Computed properties of Ca2Al4SnGe (Cmmm)

This crystal was derived from CaGa2Sn (P4/mmm) by replacing 50% of the Sn by Ge in an ordered pattern, then replacing Ga by Al.

Structure relaxed by r2SCAN in the program VASP. Also run on that structure: the hybrid HSEsol (VASP). Relaxed separately: PBEsol (VASP) and the machine-learned potential PET-OMAD-S.

Computing times, on virtual CPUs of a shared Intel Xeon server
Method | k-points | One run
r2SCAN (VASP) | 6×6×9 | not given
r2SCAN (GPAW) | 6×6×9 | 3 min on 8 CPUs
PBEsol (VASP) | 6×6×9 | not given
r2SCAN+D3(BJ) (VASP) | 6×6×9 | not given
HSEsol (VASP) | 6×6×8 | not given
PET-OMAD-S | n/a | under 1 s on 1 CPU
One run is the wall time to compute the 8-atom cell from scratch, at fixed geometry with those k-points, plus any analysis of its bands, orbitals and charges, which differs between methods. HSEsol (VASP) takes its exact exchange from every second k-point along each axis.

A machine-learned potential finds that this structure, once disturbed, distorts and gains at least 78 meV per atom. HSEsol tends to make a metal's bands too wide and its moments too large, so a GGA is often nearer to measurement. HSEsol is HSE06's screened hybrid on PBEsol in place of PBE. The density of states is a broadened average over interpolated bands, and can be 20% or more from the value at the Fermi level itself. The k-mesh alone can make changes of about 3% in the density of states, so its trend here is hardly resolved.

The crystal is orthorhombic, Cmmm (No. 65), with a = 8.595 Å, b = 9.041 Å, c = 4.307 Å. Its sites are Ca 4g (0.261, 0, 0); Al 4i (0, 0.248, 0), 4f (1/4, 1/4, 1/2); Ge 2c (0, 1/2, 1/2); Sn 2d (0, 0, 1/2).

At 0 K, PET-OMAD-S finds no imaginary vibration in a supercell of 64 atoms.

Formation energy (eV/atom): r2SCAN gives −0.163, PBEsol gives −0.232, PET-OMAD-S gives −0.258
Volume per atom (Å³): r2SCAN gives 20.92, PBEsol gives 20.44, PET-OMAD-S gives 20.20
Bulk modulus (GPa): PET-OMAD-S gives 55
Density of states within 0.4 eV of E_F (states/eV per atom): r2SCAN gives 0.40, HSEsol gives 0.35, PBEsol gives 0.43

It has no band gap in r2SCAN. It has none in HSEsol either. VdW-DF2 in the program VASP disagrees on the volume per atom, giving 23.35 Å³.